Ti3Mo13 (Amm2)

The starting structure is a calculated one from the Alexandria database (agm005533184).

r2SCAN: meta-GGA DFT (our DFT code), gave the structure
HSE06: hybrid DFT (our DFT code), relaxed for itself
PBEsol: plane-wave DFT (our DFT code), relaxed for itself

Computing times, on virtual CPUs of a shared AMD EPYC server
Method | k-points | One run
r2SCAN (our DFT code) | 5×5×5 | 2.1 min on 1 CPU
r2SCAN (VASP) | 5×5×5 | not given
PBEsol (our DFT code) | 5×5×5 | 79 s on 1 CPU
SCAN+rVV10 (VASP) | 5×5×5 | not given
r2SCAN (our DFT code, second run) | 5×5×5 | 89 s on 1 CPU
HSE06 (our DFT code) | 5×5×5 | 83 s on 8 CPUs
One run is the wall time to compute the 16-atom cell from scratch, at fixed geometry with those k-points, plus any analysis of its bands, orbitals and charges, which differs between methods.

HSE06 tends to make a metal's bands too wide and its moments too large, so a GGA is often nearer to measurement. The density of states is a broadened average over interpolated bands, and can be 20% or more from the value at the Fermi level itself.

The crystal is orthorhombic (Amm2). Its primitive cell in POSCAR format:
Ti3Mo13
1.0
6.3021 0 0
0 4.4445 4.462
0 -4.4445 4.462
Ti Mo
3 13
Direct
0 0.0005 0.0005
0.2525 0.7445 0.7445
0.7475 0.7445 0.7445
0 0.4949 0.4949
0.5 0.9974 0.9974
0.5 0.4926 0.4926
0.2513 0.2484 0.2484
0.7487 0.2484 0.2484
0 0.9975 0.4939
0 0.4939 0.9975
0.5 0.9968 0.4942
0.5 0.4942 0.9968
0.2506 0.2475 0.7467
0.7494 0.7467 0.2475
0.7494 0.2475 0.7467
0.2506 0.7467 0.2475

Property | Method and value
Formation energy (eV/atom) | r2SCAN gives −0.108, HSE06 gives −0.091, PBEsol gives −0.116
Volume per atom (Å³) | r2SCAN gives 15.62, HSE06 gives 15.40, PBEsol gives 15.29
Density of states within 0.4 eV of E_F (states/eV per atom) | r2SCAN gives 0.62, HSE06 gives 0.51, PBEsol gives 0.65

It has no band gap in r2SCAN, and the states at the Fermi level are mainly Mo d and Ti d. It has none in HSE06 either.

At 0 K, the machine-learned potential MACE-MPA-0 finds no imaginary vibration at the zone centre.